Computed properties of Ti2CoRuGe2 (Pmc21)

Ti2CoRuGe2 was derived from TiIrGe (Pnma) by replacing 50% of the Ir by Co in an ordered pattern, then replacing Ir by Ru.

r2SCAN: meta-GGA DFT (our DFT code), gave the structure
HSE06: hybrid DFT (our DFT code), relaxed for itself
PBEsol: plane-wave DFT (our DFT code), relaxed for itself
PET-OMat-S: machine-learned potential, relaxed for itself

Computing times, on virtual CPUs of a shared AMD EPYC server
Method | k-points | One run
r2SCAN (our DFT code) | 5×8×4 | 2.5 min on 1 CPU
PBEsol (our DFT code) | 5×8×4 | 95 s on 1 CPU
r2SCAN+rVV10 (our DFT code) | 5×8×4 | 92 s on 1 CPU
mBEEF (VASP) | 5×8×4 | not given
HSE06 (our DFT code) | 5×8×4 | 3.3 min on 8 CPUs
PET-OMat-S | n/a | under 1 s on 1 CPU
One run is the wall time to compute the 12-atom cell from scratch, at fixed geometry with those k-points, plus any analysis of its bands, orbitals and charges, which differs between methods.

The properties listed below are for a state with no moment on Co. HSE06 tends to make a metal's bands too wide and its moments too large, so a GGA is often nearer to measurement. The density of states is a broadened average over interpolated bands, and can be 20% or more from the value at the Fermi level itself.

The crystal is orthorhombic (Pmc21). Its primitive cell in fractional coordinates:
a, b, c = 6.205, 3.903, 7.134 Å; α, β, γ = 90°, 90°, 90°
Ti 0.512 0.25 0.7092
Ti 0.4792 0.75 0.2958
Ti 0.9792 0.75 0.2042
Ti 0.012 0.25 0.7908
Ge 0.7593 0.25 0.4005
Ge 0.2397 0.75 0.6209
Ge 0.7397 0.75 0.8791
Ge 0.2593 0.25 0.0995
Ru 0.6513 0.25 0.0655
Ru 0.1513 0.25 0.4345
Co 0.3585 0.75 0.9332
Co 0.8585 0.75 0.5668

Property | r2SCAN | HSE06 | PBEsol | PET-OMat-S
Formation energy (eV/atom) | −0.591 | −0.590 | −0.643 | −0.592
Volume per atom (Å³) | 14.40 | 14.26 | 14.12 | 14.65
Bulk modulus (GPa) | 175 | n/a | 178 | 162
Density of states within 0.4 eV of E_F (states/eV per atom) | 0.65 | 0.40 | 0.74 | n/a
Shear modulus (GPa) | 72 | n/a | 65 | 60
Debye temperature from elasticity (K) | 417 | n/a | 396 | 384

It has no band gap in r2SCAN, and the states at the Fermi level are mainly Ti d and Co d. It has none in HSE06 either.

At 0 K, PBEsol finds no imaginary vibration at the zone centre.